Sn4SSe4Te3 (Pm)

Sn4SSe4Te3 was modelled from Mo4SSe4Te3 (Pm; itself made from MoTe2 by substitution) by replacing Mo by Sn.

Method
rVV10: plane-wave DFT (our DFT code), gave the structure
r2SCAN: meta-GGA DFT (our DFT code), at the rVV10 geometry

Computing times, on virtual CPUs of a shared Intel Xeon (Granite Rapids) server
Method | k-points | One run
rVV10 (our DFT code) | 6×9×3 | 2.8 min on 4 CPUs
r2SCAN (our DFT code) | 6×9×3 | 3.1 min on 2 CPUs
HSEsol (VASP) | 3×5×1 | not given
One run is the wall time to compute the 12-atom cell from scratch, at fixed geometry with those k-points, plus any analysis of its bands, orbitals and charges, which differs between methods.

An atom moved by 2.8 Å as the cell relaxed, so its bonds may not be those that it was built with. The cell's proportions changed by 29% as it relaxed. The density of states is a broadened average over interpolated bands, and can be 20% or more from the value at the Fermi level itself. The formation energy's elemental references include the S8 molecule. The geometry comes from the rVV10 functional, which tends to make lattice constants too large, by up to about 3%.

Structure
data_Sn4SSe4Te3
_symmetry_space_group_name_H-M 'Pm'
_symmetry_Int_Tables_number 6
_cell_length_a 7.158
_cell_length_b 3.913
_cell_length_c 13.114
_cell_angle_alpha 90
_cell_angle_beta 97.25
_cell_angle_gamma 90
loop_
_atom_site_label
_atom_site_fract_x
_atom_site_fract_y
_atom_site_fract_z
S1 0.8281 0.5 0.3366
Se1 0.1576 0.5 0.6492
Se2 0.4339 0 0.1293
Se3 0.5567 0 0.8718
Se4 0.8761 0.5 0.0637
Sn1 0.9939 0 0.7711
Sn2 0.4835 0.5 0.2732
Sn3 0.5201 0.5 0.7271
Sn4 0.9944 0 0.2283
Te1 0.3324 0 0.428
Te2 0.1491 0.5 0.9527
Te3 0.6742 0 0.5689

Properties
Formation energy (eV/atom): rVV10 gives −0.174
Volume per atom (Å³): rVV10 gives 30.36
Density of states within 0.4 eV of E_F (states/eV per atom): rVV10 gives 0.41, r2SCAN gives 0.35

It has no band gap in rVV10, and the states at the Fermi level are mainly Te p and Se p.